Magnetic moments of Co2PbSb3O8 (Ama2)

The starting structure is that of Fe2PbSb3O8 (Ama2), with Fe replaced by Co.

VASP relaxed the atoms and the lattice in PBE+U, with PBE PAW potentials (O, Co, Sb, Pb_d), a 520 eV cutoff, Gaussian smearing of 0.05 eV, U = 3.32 eV on Co d and 4×3×3 k-points along the computed cell's own vectors. r2SCAN was run once at that geometry, with no U, from the same starting spins. The spins are collinear and spin–orbit coupling is left out, so no moment has an orbital part. An atom's moment is the part within a sphere round it, so the atoms' moments needn't add up to the cell's. In a test, such moments on V to Ni lay typically 0.2 to 0.4 μB from measured ordered moments. In a test, a search of spin orders like the one below ended with antiparallel spins for three in four known antiferromagnets, and with parallel ones for seven in eight ferromagnets.

Computing times, on virtual CPUs of a shared Intel Xeon server
Method | k-points | Work | Runs | Total CPU time
PBE+U (VASP) | 4×3×3 | 1 cell of 28 atoms, relaxed | 17 | 16 h
r2SCAN (VASP) | 4×3×3 | 1 cell of 28 atoms, fixed geometry | 1 | 3.8 h
A total includes any relaxation, mostly from another method's geometry, and further runs for band edges, spin states, other properties or references, whose cells and meshes can differ.

The PBE+U formation energy is against the pure elements, each relaxed by the same method but with no U on Co. It includes the fitted corrections of Wang et al. (2021) that the Materials Project uses: −0.687 eV for each O and −1.638 eV for each Co. In a test on known compounds, such values lay typically 0.05 eV per atom from measured enthalpies, and over 0.18 in one case of ten. It doesn't show whether the crystal is stable against other compounds.

Net spin moment of the 28-atom cell: PBE+U gives 0.00 μB, r2SCAN gives 0.00 μB
Formation energy: PBE+U gives −1.560 eV/atom
Volume: PBE+U gives 16.09 Å³ per atom

In PBE+U the state given has antiparallel spins that cancel, and a gap at the computed k-points. Its spins started with sizes of 4 μB on Co. The crystal was first relaxed from a start with parallel spins, and two other patterns of signs were then tried at that geometry. The lower lay 20 meV per atom of Co below the first state, so it was relaxed in its turn and is the one given. The first had parallel spins, with a net moment of 14.00 μB for this cell. An order that wasn't tried may lie lower. The relaxation kept the symmetry of the atoms and their starting spins. Any distortions of under 0.02 Å were then averaged out.

The crystal is orthorhombic (Ama2). Its 28-atom cell in extended XYZ format, in Å:
28
Lattice="6.0983 0 0 0 6.1125 6.0441 0 -6.1125 6.0441" pbc="T T T"
O 3.049 0 9.95
O 0.059 -2.094 6.025
O 3.108 2.094 6.025
O 0 0 9.95
O 2.99 -2.094 6.025
O 6.039 2.094 6.025
O 0 0 2.067
O 3.049 0 2.067
O 1.525 -0.217 4.538
O 4.574 4.649 6.258
O 1.525 -4.649 6.258
O 4.574 0.217 4.538
O 1.525 0.302 7.477
O 4.574 -4.989 5.892
O 1.525 4.989 5.892
O 4.574 -0.302 7.477
Co 3.049 0 5.985
Co 0 0 12.082
Co 3.049 0 12.082
Co 0 0 5.985
Sb 4.574 0.943 8.984
Sb 1.525 -0.943 8.984
Sb 1.525 -3.012 5.078
Sb 4.574 -0.998 3.01
Sb 1.525 0.998 3.01
Sb 4.574 3.012 5.078
Pb 1.525 3.017 7.289
Pb 4.574 -3.017 7.289

Spin moments in μB, in the same order of atoms:
PBE+U: −0.04 −0.03 0.03 0.04 0.03 −0.03 0.06 −0.06 0.00 0.00 0.00 0.00 0.00 0.00 0.00 0.00 2.73 3.04 −3.04 −2.73 0.00 0.00 0.00 0.00 0.00 0.00 0.00 0.00
r2SCAN: −0.04 −0.04 0.04 0.04 0.04 −0.04 0.06 −0.06 0.00 0.00 0.00 0.00 0.00 0.00 0.00 0.00 2.74 2.92 −2.92 −2.74 0.00 0.00 0.00 0.00 0.00 0.00 0.00 0.00